Relaxed structures: NbV3O8

Shear strain was applied to NbV3O8 between [001] and [100]. The strain is the decrease of the right angle between them, in hundredths of a radian. Indices refer to the conventional cell of the ordered crystal (Cmmm). On the tetragonal axes of the simpler crystal in which V and Nb aren't told apart, [001] is of the type <001> and [100] is of the type <110>. Only the atoms relaxed in the strained cells.

NbV3O8 (Cmmm), spin-polarized, relaxed in SCAN (VASP):
{"group": "Cmmm", "cell": {"a": 6.488, "b": 6.525, "c": 5.836}, "sites": [["Nb", "2c", 0, 0.5, 0.5], ["O", "4g", 0.2045, 0, 0], ["O", "4h", 0.1927, 0, 0.5], ["O", "8n", 0, 0.2978, 0.2469], ["V", "2b", 0, 0.5, 0], ["V", "4k", 0, 0, 0.2374]]}

NbV3O8 (Cmmm), +2.25% shear strain between [001] and [100], spin-polarized, relaxed in PBE (VASP):
{"group": "C2/m", "cell": {"a": 6.557, "b": 6.592, "c": 5.847, "beta": 91.29}, "sites": [["Nb", "2d", 0, 0.5, 0.5], ["O", "4i", 0.1926, 0, 0.5017], ["O", "4i", 0.2032, 0, 0.0018], ["O", "8j", 0.0003, 0.2978, 0.246], ["V", "2b", 0, 0.5, 0], ["V", "4i", 0.0011, 0, 0.2366]]}

NbV3O8 (Cmmm), +2.25% shear strain between [001] and [100], spin-polarized, relaxed in SCAN (VASP):
{"group": "C2/m", "cell": {"a": 6.488, "b": 6.525, "c": 5.837, "beta": 91.29}, "sites": [["Nb", "2d", 0, 0.5, 0.5], ["O", "4i", 0.1929, 0, 0.4978], ["O", "4i", 0.2051, 0, 0.9978], ["O", "8j", 0.0004, 0.2985, 0.7532], ["V", "2b", 0, 0.5, 0], ["V", "4i", 0.0013, 0, 0.2379]]}

NbV3O8 (Cmmm), +4.5% shear strain between [001] and [100], spin-polarized, relaxed in PBE (VASP):
{"group": "C2/m", "cell": {"a": 6.558, "b": 6.592, "c": 5.848, "beta": 92.58}, "sites": [["Nb", "2d", 0, 0.5, 0.5], ["O", "4i", 0.1927, 0, 0.5034], ["O", "4i", 0.2033, 0, 0.0037], ["O", "8j", 0.0005, 0.2977, 0.246], ["V", "2b", 0, 0.5, 0], ["V", "4i", 0.0022, 0, 0.2366]]}

NbV3O8 (Cmmm), +4.5% shear strain between [001] and [100], spin-polarized, relaxed in SCAN (VASP):
{"group": "C2/m", "cell": {"a": 6.489, "b": 6.525, "c": 5.838, "beta": 92.58}, "sites": [["Nb", "2d", 0, 0.5, 0.5], ["O", "4i", 0.1931, 0, 0.4991], ["O", "4i", 0.2056, 0, 0.9992], ["O", "8j", 0.0004, 0.2991, 0.7535], ["V", "2b", 0, 0.5, 0], ["V", "4i", 0.002, 0, 0.2378]]}

NbV3O8 (Cmmm), +6.75% shear strain between [001] and [100], spin-polarized, relaxed in PBE (VASP):
{"group": "C2/m", "cell": {"a": 6.56, "b": 6.592, "c": 5.85, "beta": 93.87}, "sites": [["Nb", "2d", 0, 0.5, 0.5], ["O", "4i", 0.1928, 0, 0.5051], ["O", "4i", 0.2033, 0, 0.0055], ["O", "8j", 0.0008, 0.2977, 0.2461], ["V", "2b", 0, 0.5, 0], ["V", "4i", 0.0033, 0, 0.2366]]}

NbV3O8 (Cmmm), +6.75% shear strain between [001] and [100], spin-polarized, relaxed in SCAN (VASP):
{"group": "C2/m", "cell": {"a": 6.491, "b": 6.525, "c": 5.84, "beta": 93.87}, "sites": [["Nb", "2d", 0, 0.5, 0.5], ["O", "4i", 0.1932, 0, 0.5007], ["O", "4i", 0.206, 0, 0.0008], ["O", "8j", 0.0002, 0.2994, 0.7535], ["V", "2b", 0, 0.5, 0], ["V", "4i", 0.0025, 0, 0.238]]}
